Relaxed structures: YFeGe

In YFeGe, one Ge atom in 10 was replaced by Zn, Sn or Pb. All runs used one cell of 30 atoms, in which the atoms and the lattice relaxed.

YFeGe (I4/mmm), spin-polarized, relaxed in r2SCAN (doubtful):
{"group": "I4/mmm", "cell": {"a": 3.95, "c": 14.585}, "sites": [["Fe", "4c", 0, 0.5, 0], ["Ge", "4e", 0, 0, 0.3889], ["Y", "4e", 0, 0, 0.1675]]}

Zn substituting for Ge in YFeGe (I4/mmm), 1 in 10, spin-polarized, relaxed in PBEsol:
{"group": "I4", "cell": {"a": 8.982, "c": 13.275}, "sites": [["Fe", "4b", 0, 0.5, 0.2006], ["Fe", "8c", 0.1002, 0.8013, 0.2005], ["Fe", "8c", 0.1025, 0.7946, 0.6996], ["Ge", "2a", 0, 0, 0.7975], ["Ge", "8c", 0.0979, 0.2992, 0.3073], ["Ge", "8c", 0.0983, 0.2988, 0.0934], ["Y", "2a", 0, 0, 0.0481], ["Y", "2a", 0, 0, 0.3523], ["Y", "8c", 0.0999, 0.2983, 0.8501], ["Y", "8c", 0.1, 0.2995, 0.5507], ["Zn", "2a", 0, 0, 0.5951]]}

Zn substituting for Ge in YFeGe (I4/mmm), 1 in 10, spin-polarized, relaxed in r2SCAN (doubtful):
{"group": "I4", "cell": {"a": 8.897, "c": 14.499}, "sites": [["Fe", "4b", 0, 0.5, 0.2003], ["Fe", "8c", 0.0941, 0.81, 0.2004], ["Fe", "8c", 0.1056, 0.7879, 0.699], ["Ge", "2a", 0, 0, 0.7985], ["Ge", "8c", 0.0968, 0.298, 0.3159], ["Ge", "8c", 0.0982, 0.2974, 0.0864], ["Y", "2a", 0, 0, 0.0282], ["Y", "2a", 0, 0, 0.3715], ["Y", "8c", 0.0992, 0.3002, 0.5345], ["Y", "8c", 0.0993, 0.2978, 0.8646], ["Zn", "2a", 0, 0, 0.5978]]}

Sn substituting for Ge in YFeGe (I4/mmm), 1 in 10, spin-polarized, relaxed in PBEsol:
{"group": "I4", "cell": {"a": 9.022, "c": 13.343}, "sites": [["Fe", "4b", 0, 0.5, 0.2007], ["Fe", "8c", 0.0996, 0.7995, 0.2007], ["Fe", "8c", 0.1013, 0.7975, 0.7014], ["Ge", "2a", 0, 0, 0.8037], ["Ge", "8c", 0.0995, 0.3007, 0.3065], ["Ge", "8c", 0.1025, 0.2986, 0.0956], ["Sn", "2a", 0, 0, 0.5818], ["Y", "2a", 0, 0, 0.0517], ["Y", "2a", 0, 0, 0.345], ["Y", "8c", 0.1004, 0.2992, 0.8495], ["Y", "8c", 0.1019, 0.3097, 0.5504]]}

Sn substituting for Ge in YFeGe (I4/mmm), 1 in 10, spin-polarized, relaxed in r2SCAN (doubtful):
{"group": "I4", "cell": {"a": 8.902, "c": 14.6}, "sites": [["Fe", "4b", 0, 0.5, 0.2003], ["Fe", "8c", 0.1028, 0.7936, 0.7017], ["Fe", "8c", 0.1063, 0.7884, 0.2004], ["Ge", "2a", 0, 0, 0.8078], ["Ge", "8c", 0.0981, 0.3016, 0.3127], ["Ge", "8c", 0.1024, 0.2994, 0.0896], ["Sn", "2a", 0, 0, 0.5823], ["Y", "2a", 0, 0, 0.0383], ["Y", "2a", 0, 0, 0.3588], ["Y", "8c", 0.1014, 0.2969, 0.8679], ["Y", "8c", 0.1019, 0.3097, 0.5308]]}

Pb substituting for Ge in YFeGe (I4/mmm), 1 in 10, spin-polarized, relaxed in PBEsol:
{"group": "I4", "cell": {"a": 9.034, "c": 13.363}, "sites": [["Fe", "4b", 0, 0.5, 0.201], ["Fe", "8c", 0.0995, 0.799, 0.2007], ["Fe", "8c", 0.1012, 0.7979, 0.702], ["Ge", "2a", 0, 0, 0.804], ["Ge", "8c", 0.0997, 0.301, 0.3065], ["Ge", "8c", 0.1034, 0.2985, 0.0963], ["Pb", "2a", 0, 0, 0.575], ["Y", "2a", 0, 0, 0.0524], ["Y", "2a", 0, 0, 0.3421], ["Y", "8c", 0.1005, 0.2991, 0.8496], ["Y", "8c", 0.1023, 0.3121, 0.5509]]}

Pb substituting for Ge in YFeGe (I4/mmm), 1 in 10, spin-polarized, relaxed in r2SCAN (doubtful):
{"group": "I4", "cell": {"a": 8.925, "c": 14.606}, "sites": [["Fe", "4b", 0, 0.5, 0.2005], ["Fe", "8c", 0.1018, 0.7922, 0.7025], ["Fe", "8c", 0.1087, 0.784, 0.2005], ["Ge", "2a", 0, 0, 0.8078], ["Ge", "8c", 0.0976, 0.3024, 0.3131], ["Ge", "8c", 0.1032, 0.2996, 0.0899], ["Pb", "2a", 0, 0, 0.5772], ["Y", "2a", 0, 0, 0.0409], ["Y", "2a", 0, 0, 0.3543], ["Y", "8c", 0.1018, 0.296, 0.8682], ["Y", "8c", 0.1026, 0.3121, 0.5305]]}
